Relaxed structures: Cr3Al4

Films of Cr3Al4 with (100) faces were cut to different thicknesses. Each has the bulk's composition, and bare surfaces. The in-plane lattice was held at the bulk's, and all atoms relaxed.

The (100) surface of Cr3Al4 (I4/mmm), 4.5 Å film, spin-polarized, relaxed in PBEsol (doubtful):
21
Lattice="20.6781 0 0 0 2.9922 0 0 0 15.9922" pbc="T T F"
Cr 10.339 1.496 6.293
Al 7.444 1.496 6.385
Al 13.234 1.496 6.385
Al 1.509 1.496 6.549
Cr 4.747 1.496 6.487
Cr 15.931 1.496 6.487
Al 19.17 1.496 6.549
Cr 0 0 7.996
Al 3.208 0 7.996
Cr 5.853 0 7.996
Al 8.966 0 7.996
Al 11.712 0 7.996
Cr 14.825 0 7.996
Al 17.47 0 7.996
Al 1.509 1.496 9.443
Al 19.17 1.496 9.443
Cr 4.747 1.496 9.505
Cr 15.931 1.496 9.505
Al 7.444 1.496 9.607
Al 13.234 1.496 9.607
Cr 10.339 1.496 9.699

The (100) surface of Cr3Al4 (I4/mmm), 6.0 Å film, spin-polarized, relaxed in PBEsol (doubtful: the run may have ended in a false, metastable or unconverged electronic or spin state):
28
Lattice="20.6781 0 0 0 2.9922 0 0 0 17.4883" pbc="T T F"
Al 1.478 1.496 6.172
Al 19.2 1.496 6.172
Al 7.662 1.496 6.515
Al 13.016 1.496 6.515
Cr 5.157 1.496 6.768
Cr 10.339 1.496 6.802
Cr 15.521 1.496 6.768
Al 3.258 0 7.519
Al 17.42 0 7.519
Cr 0 0 7.556
Cr 5.986 0 8.086
Cr 14.692 0 8.086
Al 8.853 0 8.44
Al 11.826 0 8.44
Al 1.486 1.496 9.049
Al 19.192 1.496 9.049
Cr 4.353 1.496 9.403
Cr 16.325 1.496 9.403
Cr 10.339 1.496 9.933
Al 7.081 1.496 9.969
Al 13.597 1.496 9.969
Cr 0 0 10.686
Cr 5.182 0 10.72
Cr 15.497 0 10.72
Al 2.677 0 10.973
Al 18.001 0 10.973
Al 8.861 0 11.316
Al 11.817 0 11.316

The (100) surface of Cr3Al4 (I4/mmm), 7.5 Å film, spin-polarized, relaxed in PBEsol (doubtful):
35
Lattice="20.6781 0 0 0 2.9922 0 0 0 18.9844" pbc="T T F"
Al 7.347 1.496 6.421
Cr 10.339 1.496 6.408
Al 13.331 1.496 6.421
Al 1.558 1.496 6.491
Al 19.12 1.496 6.491
Cr 4.626 1.496 6.619
Cr 16.052 1.496 6.619
Cr 0 0 7.857
Cr 5.792 0 7.981
Al 8.939 0 7.965
Al 11.739 0 7.965
Cr 14.886 0 7.981
Al 3.104 0 8.052
Al 17.574 0 8.052
Al 1.33 1.496 9.492
Cr 4.594 1.496 9.492
Al 7.281 1.496 9.492
Cr 10.339 1.496 9.492
Al 13.397 1.496 9.492
Cr 16.084 1.496 9.492
Al 19.349 1.496 9.492
Al 3.104 0 10.932
Al 17.574 0 10.932
Cr 5.792 0 11.003
Al 8.939 0 11.019
Al 11.739 0 11.019
Cr 14.886 0 11.003
Cr 0 0 11.127
Cr 4.626 1.496 12.365
Cr 16.052 1.496 12.365
Al 1.558 1.496 12.493
Al 19.12 1.496 12.493
Al 7.347 1.496 12.563
Cr 10.339 1.496 12.577
Al 13.331 1.496 12.563
